Relaxed structures: Ge3N4

Biaxial strain was applied to Ge3N4 in the (11-20) plane. Positive strain is tensile. The atoms and the rest of the lattice relaxed, so that the only stress is the imposed one.

Ge3N4 (P63/m), relaxed in HSE06 (VASP):
{"group": "P6_3/m", "cell": {"a": 8.026, "c": 3.074}, "sites": [["Ge", "6h", 0.1717, 0.4063, 0.25], ["N", "2c", "1/3", "2/3", 0.25], ["N", "6h", 0.0282, 0.3305, 0.75]]}

Ge3N4 (P63/m), +1% biaxial strain in the (11-20) plane, relaxed in HSE06 (VASP):
{"group": "P2_1/m", "cell": {"a": 7.962, "b": 3.105, "c": 8.07, "beta": 119.55}, "sites": [["Ge", "2e", 0.1713, 0.75, 0.768], ["Ge", "2e", 0.2365, 0.75, 0.41], ["Ge", "2e", 0.4041, 0.25, 0.1718], ["N", "2e", 0.0285, 0.25, 0.6991], ["N", "2e", 0.3038, 0.25, 0.3345], ["N", "2e", 0.3278, 0.75, 0.0297], ["N", "2e", 0.3342, 0.75, 0.6688]]}

Ge3N4 (P63/m), +1% biaxial strain in the (11-20) plane, relaxed in PBEsol (VASP):
{"group": "P2_1/m", "cell": {"a": 7.982, "b": 3.113, "c": 8.094, "beta": 119.54}, "sites": [["Ge", "2e", 0.1691, 0.75, 0.7658], ["Ge", "2e", 0.2392, 0.75, 0.4107], ["Ge", "2e", 0.4042, 0.25, 0.1696], ["N", "2e", 0.0261, 0.25, 0.6969], ["N", "2e", 0.3063, 0.25, 0.3347], ["N", "2e", 0.3274, 0.75, 0.0275], ["N", "2e", 0.3343, 0.75, 0.669]]}

Ge3N4 (P63/m), +1% biaxial strain in the (11-20) plane, relaxed in r2SCAN (VASP):
{"group": "P2_1/m", "cell": {"a": 7.986, "b": 3.114, "c": 8.093, "beta": 119.52}, "sites": [["Ge", "2e", 0.1708, 0.75, 0.7678], ["Ge", "2e", 0.237, 0.75, 0.4101], ["Ge", "2e", 0.4043, 0.25, 0.1715], ["N", "2e", 0.0279, 0.25, 0.6986], ["N", "2e", 0.3046, 0.25, 0.3347], ["N", "2e", 0.328, 0.75, 0.0293], ["N", "2e", 0.3341, 0.75, 0.6688]]}

Ge3N4 (P63/m), +2% biaxial strain in the (11-20) plane, relaxed in HSE06 (VASP):
{"group": "P2_1/m", "cell": {"a": 7.898, "b": 3.136, "c": 8.114, "beta": 119.1}, "sites": [["Ge", "2e", 0.1709, 0.75, 0.7708], ["Ge", "2e", 0.2382, 0.75, 0.4135], ["Ge", "2e", 0.402, 0.25, 0.172], ["N", "2e", 0.0288, 0.25, 0.7007], ["N", "2e", 0.3052, 0.25, 0.3382], ["N", "2e", 0.3254, 0.75, 0.0312], ["N", "2e", 0.335, 0.75, 0.6707]]}

Ge3N4 (P63/m), +2% biaxial strain in the (11-20) plane, relaxed in PBEsol (VASP):
{"group": "P2_1/m", "cell": {"a": 7.914, "b": 3.144, "c": 8.137, "beta": 119.08}, "sites": [["Ge", "2e", 0.1686, 0.75, 0.7685], ["Ge", "2e", 0.2412, 0.75, 0.4144], ["Ge", "2e", 0.402, 0.25, 0.1698], ["N", "2e", 0.0262, 0.25, 0.6985], ["N", "2e", 0.3079, 0.25, 0.3387], ["N", "2e", 0.3247, 0.75, 0.029], ["N", "2e", 0.3351, 0.75, 0.6711]]}

Ge3N4 (P63/m), +2% biaxial strain in the (11-20) plane, relaxed in r2SCAN (VASP):
{"group": "P2_1/m", "cell": {"a": 7.919, "b": 3.145, "c": 8.139, "beta": 119.1}, "sites": [["Ge", "2e", 0.1748, 0.25, 0.4139], ["Ge", "2e", 0.2302, 0.25, 0.8286], ["Ge", "2e", 0.4003, 0.75, 0.23], ["N", "2e", 0.0325, 0.75, 0.3385], ["N", "2e", 0.2944, 0.75, 0.9696], ["N", "2e", 0.3285, 0.25, 0.3005], ["N", "2e", 0.3356, 0.25, 0.6709]]}

Ge3N4 (P63/m), +3% biaxial strain in the (11-20) plane, relaxed in HSE06 (VASP):
{"group": "P2_1/m", "cell": {"a": 7.83, "b": 3.167, "c": 8.158, "beta": 118.65}, "sites": [["Ge", "2e", 0.1704, 0.75, 0.7735], ["Ge", "2e", 0.2399, 0.75, 0.4169], ["Ge", "2e", 0.4, 0.25, 0.1724], ["N", "2e", 0.0289, 0.25, 0.7025], ["N", "2e", 0.3067, 0.25, 0.3419], ["N", "2e", 0.323, 0.75, 0.0327], ["N", "2e", 0.3356, 0.75, 0.6725]]}

Ge3N4 (P63/m), +3% biaxial strain in the (11-20) plane, relaxed in PBEsol (VASP):
{"group": "P2_1/m", "cell": {"a": 7.846, "b": 3.175, "c": 8.181, "beta": 118.62}, "sites": [["Ge", "2e", 0.168, 0.75, 0.7713], ["Ge", "2e", 0.2429, 0.75, 0.4178], ["Ge", "2e", 0.3999, 0.25, 0.1703], ["N", "2e", 0.0264, 0.25, 0.7004], ["N", "2e", 0.3095, 0.25, 0.3425], ["N", "2e", 0.3222, 0.75, 0.0305], ["N", "2e", 0.3358, 0.75, 0.6729]]}

Ge3N4 (P63/m), +3% biaxial strain in the (11-20) plane, relaxed in r2SCAN (VASP):
{"group": "P2_1/m", "cell": {"a": 7.852, "b": 3.176, "c": 8.182, "beta": 118.63}, "sites": [["Ge", "2e", 0.1697, 0.75, 0.7728], ["Ge", "2e", 0.2408, 0.75, 0.4174], ["Ge", "2e", 0.3997, 0.25, 0.1718], ["N", "2e", 0.0281, 0.25, 0.7015], ["N", "2e", 0.3076, 0.25, 0.3423], ["N", "2e", 0.3225, 0.75, 0.0319], ["N", "2e", 0.3359, 0.75, 0.6729]]}

Ge3N4 (P63/m), +3% biaxial strain in the (11-20) plane, other dimensions held, relaxed in HSE06 (VASP):
{"group": "P2_1/m", "cell": {"a": 8.026, "b": 3.167, "c": 8.207, "beta": 119.27}, "sites": [["Ge", "2e", 0.1772, 0.25, 0.4113], ["Ge", "2e", 0.2281, 0.25, 0.8253], ["Ge", "2e", 0.4016, 0.75, 0.2275], ["N", "2e", 0.0348, 0.75, 0.3367], ["N", "2e", 0.2943, 0.75, 0.9667], ["N", "2e", 0.3294, 0.25, 0.2976], ["N", "2e", 0.3348, 0.25, 0.6694]]}

Ge3N4 (P63/m), +3% biaxial strain in the (11-20) plane, other dimensions held, relaxed in PBEsol (VASP):
{"group": "P2_1/m", "cell": {"a": 8.051, "b": 3.175, "c": 8.232, "beta": 119.27}, "sites": [["Ge", "2e", 0.1754, 0.25, 0.4118], ["Ge", "2e", 0.2301, 0.25, 0.8271], ["Ge", "2e", 0.4017, 0.75, 0.2294], ["N", "2e", 0.0328, 0.75, 0.337], ["N", "2e", 0.2959, 0.75, 0.9687], ["N", "2e", 0.3292, 0.25, 0.2995], ["N", "2e", 0.3349, 0.25, 0.6696]]}

Ge3N4 (P63/m), +3% biaxial strain in the (11-20) plane, other dimensions held, relaxed in r2SCAN (VASP):
{"group": "P2_1/m", "cell": {"a": 8.051, "b": 3.176, "c": 8.233, "beta": 119.27}, "sites": [["Ge", "2e", 0.1767, 0.25, 0.4116], ["Ge", "2e", 0.2286, 0.25, 0.826], ["Ge", "2e", 0.4017, 0.75, 0.2282], ["N", "2e", 0.0342, 0.75, 0.3369], ["N", "2e", 0.2948, 0.75, 0.9676], ["N", "2e", 0.3296, 0.25, 0.2986], ["N", "2e", 0.3348, 0.25, 0.6696]]}
